Relaxed structures: Si2CGe

Hydrostatic pressure was applied to Si2CGe. The atoms and the lattice relaxed at each pressure.

Si2CGe (P3m1), at 2 GPa, relaxed in PBEsol (Quantum ESPRESSO):
{"group": "P3m1", "cell": {"a": 3.378, "c": 5.934}, "sites": [["C", "1a", 0, 0, 0.4999], ["Ge", "1c", "2/3", "1/3", 0.0158], ["Si", "1a", 0, 0, 0.82], ["Si", "1c", "2/3", "1/3", 0.4143]]}

Si2CGe (P3m1), at 4 GPa, relaxed in PBEsol (Quantum ESPRESSO):
{"group": "P3m1", "cell": {"a": 3.347, "c": 5.933}, "sites": [["C", "1a", 0, 0, 0.4995], ["Ge", "1c", "2/3", "1/3", 0.0178], ["Si", "1a", 0, 0, 0.8183], ["Si", "1c", "2/3", "1/3", 0.4144]]}

Si2CGe (P3m1), at 6 GPa, relaxed in PBEsol (Quantum ESPRESSO):
{"group": "P3m1", "cell": {"a": 3.322, "c": 5.924}, "sites": [["C", "1a", 0, 0, 0.4991], ["Ge", "1c", "2/3", "1/3", 0.0192], ["Si", "1a", 0, 0, 0.8174], ["Si", "1c", "2/3", "1/3", 0.4143]]}
